Ag2CdSiO4 (I-42m)

Ag2CdSiO4 was built from Cu2ZnSiS4 (I-42m) by replacing Cu by Ag, then replacing S by O, then replacing Zn by Cd.

How was it computed?
The geometry is from r2SCAN (500 eV cutoff) under symmetry constraints. Values from the hybrid HSE06 and PBEsol follow a separate relaxation.

Computing times, on virtual CPUs of a shared AMD EPYC server
Method | k-points | One run
r2SCAN | 12×12×12 | 3 min on 1 CPU
PBEsol | 12×12×12 | 2.2 min on 1 CPU
r2SCAN+rVV10 | 12×12×12 | 83 s on 1 CPU
DD-r2SCANH | 7×7×7 | 61 s on 6 CPUs
HSE06 | 11×11×11 | 69 s on 16 CPUs
One run is the wall time to compute the 8-atom cell from scratch, at fixed geometry with those k-points, plus any analysis of its bands, orbitals and charges, which differs between methods. One run of DD-r2SCANH leaves out the run for its permittivity.

Where are the atoms?
data_Ag2CdSiO4
_symmetry_space_group_name_H-M 'I-42m'
_symmetry_Int_Tables_number 121
_cell_length_a 4.645
_cell_length_b 4.645
_cell_length_c 10.48
_cell_angle_alpha 90
_cell_angle_beta 90
_cell_angle_gamma 90
loop_
_atom_site_label
_atom_site_fract_x
_atom_site_fract_y
_atom_site_fract_z
Si1 0 0 0.5
O1 0.2982 0.2982 0.0918
Ag1 0 0.5 0.25
Cd1 0 0 0

Cd has 4 O at 2.18 Å; Si has 4 O at 1.64 Å; Ag has 4 O at 2.35 Å.

What is known of its stability?
At 0 K, r2SCAN finds no imaginary vibration at the zone centre, though PBEsol finds a vibration that is very soft or unstable.

What does the calculation predict?
Property | r2SCAN | HSE06 | PBEsol
Band gap (eV) | 0.48 | 1.59 | 0.00
Formation energy (eV/atom) | −1.472 | −1.370 | −1.297
Volume per atom (Å³) | 14.13 | 14.28 | 13.93
Harmonic-mean electron mass (m_e) | 0.292 | 0.343 | n/a
Highest TO phonon at Γ (cm⁻¹) | 875 | n/a | 849

In r2SCAN the valence edge is mainly O p and Ag d; the conduction edge is mainly Ag s and O s. The hybrid DD-r2SCANH in a DFT program disagrees on the band gap, giving 2.39 eV.